Computed properties of FeCoGa (P3m1)

This crystal was modelled from FeCoAl (P3m1) by replacing Al by Ga.

How was it computed?
The geometry is from PBEsol (VASP, 450 eV cutoff) under symmetry constraints. Single-point runs followed with r2SCAN (GPAW). Values from the machine-learned potential PET-OMat-S follow a separate relaxation.

Computing times, on virtual CPUs of a shared Intel Xeon server
Method | k-points | One run
PBEsol (VASP) | 11×11×8 | not given
r2SCAN (GPAW) | 11×11×8 | 6.5 min on 8 CPUs
TASK (VASP) | 11×11×8 | not given
PET-OMat-S | n/a | under 1 s on 1 CPU
PBEsol+DMFT (w2dynamics) | 14×14×10 | not given
One run is the wall time to compute the 6-atom cell from scratch, at fixed geometry with those k-points, plus any analysis of its bands, orbitals and charges, which differs between methods. DMFT's k-points and times are for primitive cells, which can have fewer atoms, and one run covers its bands and all the iterations of its loop.

The anisotropy is the energy with the spins across an axis, as a mean over such directions, less that with them along it. Here that axis is the crystal's main axis of symmetry. It is the spin-orbit part alone, with no dipolar or shape energy, for a perfectly ordered crystal at 0 K, from the magnetic force theorem on a finer k-mesh than the one listed (in the first method, 19×19×13). In tests on 17 metals, PBEsol gave the measured sign for 16, but came within a factor of two for only 10. Bulk FeCoGa was computed with parallel spins. At its relaxed geometry under PBEsol, one antiparallel start ends within 15 meV per magnetic atom, so the true order is left open.

What does the calculation predict?
Formation energy (eV/atom): PBEsol gives −0.224, PET-OMat-S gives −0.180
Spin moment per atom (μB): PBEsol gives 0.79, r2SCAN gives 1.13
Volume per atom (Å³): PBEsol gives 11.25, PET-OMat-S gives 11.79
Magnetocrystalline anisotropy (positive for an easy axis), in meV/atom: PBEsol gives 0.003

It has no band gap in PBEsol, and the states at the Fermi level are mainly Co d and Fe d. Dynamical mean-field theory (PBEsol+DMFT in w2dynamics; U = 7.3 eV and J = 0.88 eV on Co d; U = 6.6 eV and J = 0.82 eV on Fe d) describes the paramagnet at 600 K. Such results depend on U and J. The paramagnet is a bad metal, in which d electrons of Fe scatter too strongly to form quasiparticles, so it has no mass enhancement. It has unscreened d moments of up to 2.4 μB.

What is known of its stability?
At 0 K, PET-OMat-S finds no imaginary vibration in a supercell of 48 atoms.

Where are the atoms?
The crystal is trigonal (P3m1). Its primitive cell in extended XYZ format, in Å:
6
Lattice="3.9791 0 0 -1.9896 3.446 0 0 0 4.9222" pbc="T T T"
Ga 0 2.297 3.318
Ga 1.99 1.149 1.573
Fe 0 0 4.92
Fe 0 2.297 0.803
Co 0 0 2.446
Co 1.99 1.149 4.08